Nb2Mo3Ru3 (R-3m)

This crystal was derived from Nb2W3Ru3 (R-3m; itself made from NbRu3 by substitution) by replacing W by Mo.

Structure relaxed by PBE in the program Quantum ESPRESSO. Relaxed separately: the machine-learned potential PET-OMat-S.

Computing times, on virtual CPUs of a shared server
Method | k-points | One run
PBE (Quantum ESPRESSO) | 8×8×8 | 3.5 min on 8 CPUs
PET-OMat-S | n/a | under 1 s on 1 CPU
One run is the wall time to compute the 8-atom cell from scratch, at fixed geometry with those k-points, plus any analysis of its bands, orbitals and charges, which differs between methods.

A machine-learned potential finds that this structure, once disturbed, distorts and gains at least 133 meV per atom. The density of states is a broadened average over interpolated bands, and can be 20% or more from the value at the Fermi level itself.

The crystal is trigonal (R-3m). Its primitive cell in POSCAR format:
Nb2Mo3Ru3
1.0
2.8178 1.6269 4.56
-2.8178 1.6269 4.56
0 -3.2537 4.56
Nb Ru Mo
2 3 3
Direct
0 0 0
0.5 0.5 0.5
0 0.5 0
0.5 0 0
0 0 0.5
0.5 0 0.5
0 0.5 0.5
0.5 0.5 0

Property | PBE | PET-OMat-S
Formation energy (eV/atom) | 0.127 | 0.140
Volume per atom (Å³) | 15.68 | 15.72
Bulk modulus (GPa) | n/a | 234
Density of states at E_F (states/eV per atom) | 1.32 | n/a

It has no band gap in PBE, and the states at the Fermi level are mainly Mo d, Ru d and Nb d.

At 0 K, PET-OMat-S finds it unstable, with imaginary vibration at the zone centre (down to 47i cm⁻¹). In PBE it is unstable against its elements.